Relaxed structures: VB

The outermost plane of V on both faces of a (110) film of VB was replaced by Nb, Hf or Ta. The film has 10 atoms in its cell. They relaxed, at the in-plane lattice that an earlier step gave it.

A (110) film of VB, about 8 Å thick, relaxed in PBE (GPAW):
10
Lattice="3.0287 0 0 0 4.2832 0 0 0 19.0536" pbc="T T F"
B 1.514 0 6.417
V 1.514 2.142 6.629
V 0 0 8.004
B 0 2.142 7.985
B 1.514 0 9.527
V 1.514 2.142 9.527
V 0 0 11.049
B 0 2.142 11.069
V 1.514 2.142 12.425
B 1.514 0 12.637

A (110) film of VB, about 8 Å thick, with Nb for the outermost V, relaxed in PBE (GPAW):
10
Lattice="3.0287 0 0 0 4.2832 0 0 0 19.1819" pbc="T T F"
B 1.514 0 6.474
Nb 1.514 2.142 6.515
V 0 0 8.088
B 0 2.142 8.056
B 1.514 0 9.591
V 1.514 2.142 9.591
V 0 0 11.094
B 0 2.142 11.125
B 1.514 0 12.708
Nb 1.514 2.142 12.667

A (110) film of VB, about 8 Å thick, with Hf for the outermost V, spin-polarized, relaxed in PBE (GPAW):
10
Lattice="3.0287 0 0 0 4.2832 0 0 0 19.1819" pbc="T T F"
Hf 1.514 2.142 6.308
B 1.514 0 6.541
B 0 2.142 8.029
V 0 0 8.092
B 1.514 0 9.591
V 1.514 2.142 9.591
V 0 0 11.09
B 0 2.142 11.152
B 1.514 0 12.641
Hf 1.514 2.142 12.874

A (110) film of VB, about 8 Å thick, with Ta for the outermost V, relaxed in PBE (GPAW):
10
Lattice="3.0287 0 0 0 4.2832 0 0 0 19.1819" pbc="T T F"
B 1.514 0 6.44
Ta 1.514 2.142 6.516
V 0 0 8.09
B 0 2.142 8.063
B 1.514 0 9.591
V 1.514 2.142 9.591
V 0 0 11.092
B 0 2.142 11.119
B 1.514 0 12.742
Ta 1.514 2.142 12.666
